Computed properties of Co4CuAg (P4/mmm)

Co4CuAg was modelled from Co2Ag (C2/m; itself made from Co by substitution) by making a 1 + 1 superlattice of Ag and Cu (001) planes.

VASP relaxed the cell in PBEsol, with PBE PAW potentials (Co, Cu, Ag), a 500 eV cutoff, Gaussian smearing of 0.1 eV. A copy was also relaxed with the machine-learned potential SevenNet-0.

Computing times, on virtual CPUs of a shared Intel Xeon server
Method | k-points | One run
PBEsol (VASP) | 15×15×4 | not given
OFR2 (VASP) | 15×15×4 | not given
r2SCAN (GPAW) | 15×15×4 | 6.1 min on 8 CPUs
SevenNet-0 | n/a | under 1 s on 1 CPU
PBEsol+DMFT (w2dynamics) | 14×14×4 | not given
One run is the wall time to compute the 6-atom cell from scratch, at fixed geometry with those k-points, plus any analysis of its bands, orbitals and charges, which differs between methods. DMFT's k-points and times are for primitive cells, which can have fewer atoms, and one run covers its bands and all the iterations of its loop.

The anisotropy is the energy with the spins across an axis, as a mean over such directions, less that with them along it. Here that axis is the crystal's main axis of symmetry. It is the spin-orbit part alone, with no dipolar or shape energy, for a perfectly ordered crystal at 0 K, from the magnetic force theorem on a finer k-mesh than the one listed (in the first method, 25×25×6). In tests on 17 metals, PBEsol gave the measured sign for 16, but came within a factor of two for only 10. Bulk Co4CuAg (1 + 1 superlattice) was computed with parallel spins. At its relaxed geometry under PBEsol, the lower of two antiparallel starts ends within 15 meV per magnetic atom, so the true order is left open.

The crystal is tetragonal (P4/mmm). Its primitive cell in JSON:
{"lattice_angstrom": [[2.5992, 0.0, 0.0], [0.0, 2.5992, 0.0], [0.0, 0.0, 10.3473]], "species": ["Co", "Co", "Co", "Co", "Cu", "Ag"], "fractional": [[0.0, 0.5, 0.164], [0.5, 0.0, 0.6952], [0.5, 0.0, 0.3048], [0.0, 0.5, 0.836], [0.5, 0.0, 0.0], [0.0, 0.5, 0.5]]}

At 0 K, SevenNet-0 finds no imaginary vibration at the zone centre. In PBEsol it is unstable against its elements.

Property | Method and value
Formation energy (eV/atom) | PBEsol gives 0.206, SevenNet-0 gives 0.132
Spin moment per atom (μB) | PBEsol gives 1.04
Volume per atom (Å³) | PBEsol gives 11.65, SevenNet-0 gives 12.20
Magnetocrystalline anisotropy (positive for an easy axis), in meV/atom | PBEsol gives −0.058

It has no band gap in PBEsol, and the states at the Fermi level are mainly Co d. Dynamical mean-field theory (PBEsol+DMFT in w2dynamics; U = 7.3 eV and J = 0.88 eV on Co d) describes the paramagnet at 600 K. Such results depend on U and J. The paramagnet is a metal whose quasiparticles are damped, so its mass enhancement is rough. It has a mass enhancement of 2.9 and unscreened d moments of up to 1.0 μB.